Relaxed structures: MgCu2O4

One point defect at a time was put into MgCu2O4: Mg vacancy; Cu-on-Mg antisite. The perfect cell has 28 atoms. Its lattice was held, and the atoms relaxed.

MgCu2O4 (C2/c), relaxed in PBE (Quantum ESPRESSO):
{"group": "C2/c", "cell": {"a": 7.705, "b": 9.433, "c": 5.448, "beta": 135.0}, "sites": [["Cu", "4b", 0, 0.5, 0], ["Cu", "4c", 0.25, 0.25, 0], ["Mg", "4e", 0, 0.125, 0.25], ["O", "8f", 0.1594, 0.3275, 0.2069], ["O", "8f", 0.2025, 0.0775, 0.1119]]}

A neutral Mg vacancy in MgCu2O4 (C2/c), 28-atom cell, spin-polarized, relaxed in PBE (Quantum ESPRESSO):
{"group": "C2", "cell": {"a": 7.705, "b": 9.433, "c": 7.705, "beta": 90.0}, "sites": [["Cu", "4c", 0.1145, 0.6305, 0.8706], ["Cu", "4c", 0.1265, 0.8723, 0.6163], ["Cu", "4c", 0.1279, 0.1197, 0.3729], ["Cu", "4c", 0.1306, 0.3786, 0.1258], ["Mg", "2b", 0, 0.4975, 0.5], ["Mg", "4c", 0.2443, 0.2483, 0.7514], ["O", "4c", 0.0148, 0.7976, 0.8041], ["O", "4c", 0.0302, 0.2948, 0.3182], ["O", "4c", 0.0739, 0.5485, 0.2351], ["O", "4c", 0.0778, 0.0492, 0.7023], ["O", "4c", 0.179, 0.6971, 0.5249], ["O", "4c", 0.1975, 0.2114, 0.0216], ["O", "4c", 0.205, 0.4569, 0.9245], ["O", "4c", 0.2347, 0.9462, 0.4239]]}

A neutral Cu-on-Mg antisite in MgCu2O4 (C2/c), 28-atom cell, spin-polarized, relaxed in PBE (Quantum ESPRESSO):
{"group": "C2", "cell": {"a": 7.705, "b": 9.433, "c": 7.705, "beta": 90.0}, "sites": [["Cu", "2a", 0, 0.9782, 0], ["Cu", "4c", 0.1239, 0.1286, 0.3724], ["Cu", "4c", 0.1256, 0.8785, 0.6227], ["Cu", "4c", 0.1276, 0.3822, 0.1253], ["Cu", "4c", 0.1287, 0.6309, 0.8772], ["Mg", "2b", 0, 0.5038, 0.5], ["Mg", "4c", 0.2493, 0.2459, 0.7489], ["O", "4c", 0.0196, 0.3013, 0.3163], ["O", "4c", 0.022, 0.8007, 0.8172], ["O", "4c", 0.0648, 0.5521, 0.2292], ["O", "4c", 0.0695, 0.0494, 0.7303], ["O", "4c", 0.1828, 0.7057, 0.521], ["O", "4c", 0.1835, 0.2138, 0.0184], ["O", "4c", 0.2282, 0.9566, 0.4293], ["O", "4c", 0.2427, 0.4621, 0.9375]]}
